Relaxed structures: BaPbF2Cl2

In BaPbF2Cl2, every Cl atom was replaced by Br or I. Each began in the structure of BaPbF2Cl2, and the atoms and the lattice relaxed within its symmetry.

BaPbF2Br2 (R-3m), held on the lattice of BaPbF2Cl2, relaxed in PBE (VASP):
{"group": "R-3m", "cell": {"a": 4.441, "c": 28.405}, "sites": [["Ba", "3b", 0, 0, 0.5], ["Br", "6c", 0, 0, 0.1067], ["F", "6c", 0, 0, 0.36], ["Pb", "3a", 0, 0, 0]]}
